AlVSe4 (I-4)

The starting structure is that of GeS2 (I-42d), with Ge replaced by equal parts of Al and V and S replaced by Se in one ordered arrangement.

How was it computed?
VASP relaxed the cell in PBEsol, with PBE PAW potentials (Al, V_sv, Se), a 500 eV cutoff, Gaussian smearing of 0.02 eV. A copy was also relaxed with the machine-learned potential PET-OMat-S.

Computing times, on virtual CPUs of a shared server
Method | k-points | One run
PBEsol (VASP) | 6×6×6 | 2.2 min on 1 CPU
PET-OMat-S | n/a | under 1 s on 1 CPU
One run is the wall time to compute the 6-atom cell from scratch, at fixed geometry with those k-points, plus any analysis of its bands, orbitals and charges, which differs between methods.

Where are the atoms?
The crystal is tetragonal (I-4). Its primitive cell in POSCAR format:
AlVSe4
1.0
2.7297 -2.7297 -5.0669
-2.7297 2.7297 -5.0669
2.7297 2.7297 5.0669
Al V Se
1 1 4
Direct
0 0 0
0.75 0.25 0.5
0.8641 0.8679 0.475
0.6109 0.1359 0.0039
0.3929 0.3891 0.525
0.1321 0.6071 0.9961

Al has 4 Se at 2.41 Å; V has 4 Se at 2.28 Å.

What is known of its stability?
At 0 K, PBEsol finds no imaginary vibration at the zone centre.

What does the calculation predict?
Property | PBEsol | PET-OMat-S
Band gap (eV) | 0.25 | n/a
Formation energy (eV/atom) | −0.503 | −0.566
Volume per atom (Å³) | 25.17 | 27.94
Bulk modulus (GPa) | n/a | 14
Highest TO phonon at Γ (cm⁻¹) | 377 | 361